Relaxed structures: Sc3AlN4

In Sc3AlN4, every Al atom was replaced by B, Ga or In. Each began in the structure of Sc3AlN4, and the atoms and the lattice relaxed within its symmetry.

Sc3AlN4 (R-3m), relaxed in PBE:
{"group": "R-3m", "cell": {"a": 3.125, "c": 30.452}, "sites": [["Al", "3a", 0, 0, 0], ["N", "6c", 0, 0, 0.1235], ["N", "6c", 0, 0, 0.3705], ["Sc", "3b", 0, 0, 0.5], ["Sc", "6c", 0, 0, 0.2531]]}

Sc3BN4 (R-3m), unstable to distortion according to a learned potential, relaxed in PBE:
{"group": "R-3m", "cell": {"a": 3.071, "c": 29.299}, "sites": [["B", "3a", 0, 0, 0], ["N", "6c", 0, 0, 0.1215], ["N", "6c", 0, 0, 0.3657], ["Sc", "3b", 0, 0, 0.5], ["Sc", "6c", 0, 0, 0.2572]]}

Sc3BN4 (R-3m), unstable to distortion according to a learned potential, relaxed in r2SCAN:
{"group": "R-3m", "cell": {"a": 3.062, "c": 29.212}, "sites": [["B", "3a", 0, 0, 0], ["N", "6c", 0, 0, 0.1215], ["N", "6c", 0, 0, 0.3659], ["Sc", "3b", 0, 0, 0.5], ["Sc", "6c", 0, 0, 0.2571]]}

Sc3GaN4 (R-3m), relaxed in PBE:
{"group": "R-3m", "cell": {"a": 3.165, "c": 30.541}, "sites": [["Ga", "3a", 0, 0, 0], ["N", "6c", 0, 0, 0.1239], ["N", "6c", 0, 0, 0.3725], ["Sc", "3b", 0, 0, 0.5], ["Sc", "6c", 0, 0, 0.2524]]}

Sc3InN4 (R-3m), relaxed in PBE:
{"group": "R-3m", "cell": {"a": 3.236, "c": 31.408}, "sites": [["In", "3a", 0, 0, 0], ["N", "6c", 0, 0, 0.1254], ["N", "6c", 0, 0, 0.3777], ["Sc", "3b", 0, 0, 0.5], ["Sc", "6c", 0, 0, 0.2493]]}

Sc3InN4 (R-3m), relaxed in r2SCAN:
{"group": "R-3m", "cell": {"a": 3.219, "c": 31.261}, "sites": [["In", "3a", 0, 0, 0], ["N", "6c", 0, 0, 0.1253], ["N", "6c", 0, 0, 0.3772], ["Sc", "3b", 0, 0, 0.5], ["Sc", "6c", 0, 0, 0.2495]]}
